Crystal record: Hg5S4Se (I4/mmm)

This crystal was modelled from Pb5S4Se (I4/mmm) by replacing Pb by Hg.

Method
We optimised the atoms and lattice with plane-wave r2SCAN in our DFT code, keeping the symmetry. For comparison we relaxed it with the hybrid HSE06 (our DFT code) and PBEsol (our DFT code).

Computing times, on virtual CPUs of a shared AMD EPYC server
Method | k-points | One run
r2SCAN (our DFT code) | 7×7×7 | 77 s on 1 CPU
r2SCAN (VASP) | 7×7×7 | not given
PBEsol (our DFT code) | 7×7×7 | 38 s on 1 CPU
r2SCAN+rVV10 (our DFT code) | 7×7×7 | 49 s on 1 CPU
HSE06 (our DFT code) | 7×7×7 | 62 s on 12 CPUs
HISS (our DFT code) | 7×7×7 | 70 s on 12 CPUs
One run is the wall time to compute the 10-atom cell from scratch, at fixed geometry with those k-points, plus any analysis of its bands, orbitals and charges, which differs between methods.

A machine-learned potential finds that this structure, once disturbed, distorts and gains at least 147 meV per atom. The formation energy's elemental references include the S8 molecule. HSE06 tends to make a metal's bands too wide and its moments too large, so a GGA is often nearer to measurement. The density of states is a broadened average over interpolated bands, and can be 20% or more from the value at the Fermi level itself.

Structure
The crystal is tetragonal (I4/mmm). Its primitive cell in extended XYZ format, in Å:
10
Lattice="0 -3.9179 0 -3.9179 0 0 1.9589 -1.9589 -14.066" pbc="T T T"
S -1.959 -1.959 -11.158
S 0 -3.918 -2.908
S -1.959 -1.959 -5.676
S 0 -3.918 -8.39
Se -1.959 -1.959 0
Hg 0 0 0
Hg -1.959 -1.959 -8.425
Hg 0 -3.918 -5.641
Hg -1.959 -1.959 -2.922
Hg 0 -3.918 -11.144

Properties
Property | Method and value
Formation energy (eV/atom) | r2SCAN gives −0.086, HSE06 gives −0.032, PBEsol gives −0.084
Volume per atom (Å³) | r2SCAN gives 21.59, HSE06 gives 21.52, PBEsol gives 20.80
Bulk modulus (GPa) | PBEsol gives 79
Density of states at E_F (states/eV per atom) | r2SCAN gives 0.41, HSE06 gives 0.26, PBEsol gives 0.44
Highest phonon at Γ (cm⁻¹) | PBEsol gives 241

It has no band gap in r2SCAN. It has none in HSE06 or HISS either. BEEF-vdW in the program VASP disagrees on the volume per atom, giving 23.13 Å³.

Stability
At 0 K, PBEsol finds no imaginary vibration at the zone centre, though the machine-learned potential PET-OMAD-S finds it unstable, with imaginary vibration in a supercell of 40 atoms (down to 118i cm⁻¹).